Triclinic HfS2Br2 from first principles

The starting structure is a calculated one from the Open Quantum Materials Database.

How was it computed?
VASP relaxed the cell in HSE06+D3, with PBE PAW potentials (S, Br, Hf_pv), a 450 eV cutoff, Gaussian smearing of 0.02 eV, 25% exact exchange screened at 0.2 1/Å, and energies, forces and stresses corrected to twice the k-points along each axis by r2SCAN's change. A copy was also relaxed with r2SCAN+D3(BJ) (our DFT code) and the machine-learned potential PET-MAD-S 1.6+D3(BJ).

Computing times, on virtual CPUs of a shared Intel Xeon server
Method | k-points | One run
HSE06+D3 (VASP) | 2×2×2 | not given
r2SCAN+D3(BJ) (our DFT code) | 4×4×4 | 2.2 min on 1 CPU
r2SCAN (VASP) | 4×4×4 | not given
HLE17 (VASP) | 4×4×4 | not given
HISS (our DFT code) | 2×2×2 | 61 s on 1 CPU
PET-MAD-S 1.6+D3(BJ) | n/a | under 1 s on 1 CPU
One run is the wall time to compute the 10-atom cell from scratch, at fixed geometry with those k-points, plus any analysis of its bands, orbitals and charges, which differs between methods. Semilocal runs correct the energies, forces and stresses of HSE06+D3 (VASP) for a coarse k-mesh, and a single run's time leaves them out.

The formation energy's elemental references include the Br2 molecule and the S8 molecule. HSE06+D3 (VASP): In tests on layered crystals, this functional mostly had a layer's own lattice within 1%, but put the layers 2 to 3% too far apart. The HSE06+D3 k-mesh is coarse, which can put its gap about 0.1 eV off.

What does the calculation predict?
Property | Method and value
Band gap (eV) | HSE06+D3 gives 2.55, r2SCAN+D3(BJ) gives 1.90
Formation energy (eV/atom) | r2SCAN+D3(BJ) gives −1.489, PET-MAD-S 1.6+D3(BJ) gives −1.508
Volume per atom (Å³) | HSE06+D3 gives 26.61, r2SCAN+D3(BJ) gives 26.04, PET-MAD-S 1.6+D3(BJ) gives 25.81
Bulk modulus (GPa) | PET-MAD-S 1.6+D3(BJ) gives 22
Harmonic-mean hole mass (m_e) | r2SCAN+D3(BJ) gives 1.71

What is known of its stability?
At 0 K, HSE06+D3 finds no imaginary vibration at the zone centre.

Where are the atoms?
The crystal is triclinic, P-1 (No. 2), with a = 6.700 Å, b = 6.846 Å, c = 7.380 Å, α = 67.9°, β = 68.1°, γ = 60.7°. Its sites are S 2i (0.061, 0.579, 0.704), 2i (0.236, 0.469, 0.113); Br 2i (0.825, 0.017, 0.237), 2i (0.409, 0.852, 0.236); Hf 2i (0.139, 0.220, 0.001).